Trigonal CsKIn2Cl6 from first principles

This crystal was built from KInCl3 (R3) by replacing 50% of the K by Cs in an ordered pattern.

Method
The geometry is from r2SCAN (our DFT code, 500 eV cutoff) under symmetry constraints. Single-point runs followed with the hybrid HSE06 (our DFT code). Values from PBEsol (our DFT code) follow a separate relaxation.

Computing times, on virtual CPUs of a shared AMD EPYC server
Method | k-points | One run
r2SCAN (our DFT code) | 4×4×4 | 55 s on 1 CPU
PBEsol (our DFT code) | 4×4×4 | 36 s on 1 CPU
r2SCAN+D3(BJ)-ATM (our DFT code) | 4×4×4 | 25 s on 1 CPU
MS0 (VASP) | 4×4×4 | not given
DD-r2SCANH (VASP) | 3×3×3 | not given
HSE06 (our DFT code) | 3×3×3 | 36 s on 2 CPUs
One run is the wall time to compute the 10-atom cell from scratch, at fixed geometry with those k-points, plus any analysis of its bands, orbitals and charges, which differs between methods. One run of DD-r2SCANH (VASP) leaves out the run for its permittivity.

Structure
The crystal is trigonal (R3). Its primitive cell in POSCAR format:
CsKIn2Cl6
1.0
3.9434 2.2767 6.0097
-3.9434 2.2767 6.0097
0 -4.5534 6.0097
Cl Cs K In
6 1 1 2
Direct
0.158 0.9786 0.5009
0.9786 0.5009 0.158
0.5009 0.158 0.9786
0.0852 0.4568 0.5855
0.4568 0.5855 0.0852
0.5855 0.0852 0.4568
0.0393 0.0393 0.0393
0.519 0.519 0.519
0.7927 0.7927 0.7927
0.2916 0.2916 0.2916

Properties
Band gap (eV): r2SCAN gives 2.31, HSE06 gives 2.79, PBEsol gives 1.72
Formation energy (eV/atom): r2SCAN gives −1.691, PBEsol gives −1.481
Volume per atom (Å³): r2SCAN gives 32.37, PBEsol gives 31.39
Mean static permittivity: r2SCAN gives 11.1, PBEsol gives 11.9
Bulk modulus (GPa): PBEsol gives 19

In r2SCAN the gap is indirect; the valence edge is mainly In s and Cl p; the conduction edge is mainly In s, In p and Cl p. The hybrid DD-r2SCANH in the program VASP disagrees on the band gap, giving 4.07 eV.

Stability
At 0 K, r2SCAN finds no imaginary vibration at the zone centre, though local-orbital PBEsol+D3 in the program SIESTA finds almost no stiffness against one strain.